Crystal record: SnMo2CGe2 (P3m1)

SnMo2CGe2 was built from SnSi2CGe2 (P3m1; itself made from SiGe by substitution) by replacing Si by Mo.

How was it computed?
GPAW relaxed the cell in PBE, with GPAW's PBE PAW data sets, plane waves to 550 eV, Gaussian smearing of 0.1 eV.

Computing times, on virtual CPUs of a shared server
Method | k-points | One run
PBE (GPAW) | 12×12×4 | 2.7 min on 2 CPUs
One run is the wall time to compute the 6-atom cell from scratch, at fixed geometry with those k-points, plus any analysis of its bands, orbitals and charges, which differs between methods.

An atom moved by 1.4 Å as the cell relaxed, so its bonds may not be those that it was built with. The cell's proportions changed by 64% as it relaxed. A machine-learned potential finds that this structure, once disturbed, distorts and gains at least 248 meV per atom. The density of states is a broadened average over interpolated bands, and can be 20% or more from the value at the Fermi level itself. The formation energy's elemental references include diamond-cubic C.

What does the calculation predict?
Property | PBE
Formation energy (eV/atom) | 0.518
Volume per atom (Å³) | 16.27
Density of states at E_F (states/eV per atom) | 0.78

It has no band gap in PBE, and the states at the Fermi level are mainly Mo d. The machine-learned potential PET-OMAD-S has no result, as it relaxes the parent to another structure.

What is known of its stability?
In PBE it is unstable against its elements.

Where are the atoms?
The crystal is trigonal (P3m1). Its primitive cell in extended XYZ format, in Å:
6
Lattice="2.9981 0 0 -1.499 2.5964 0 0 0 12.5439" pbc="T T T"
C 0 0 4.789
Mo 1.499 0.865 8.189
Mo 0 1.731 3.517
Ge 1.499 0.865 10.775
Ge 0 1.731 6.155
Sn 0 0 1.071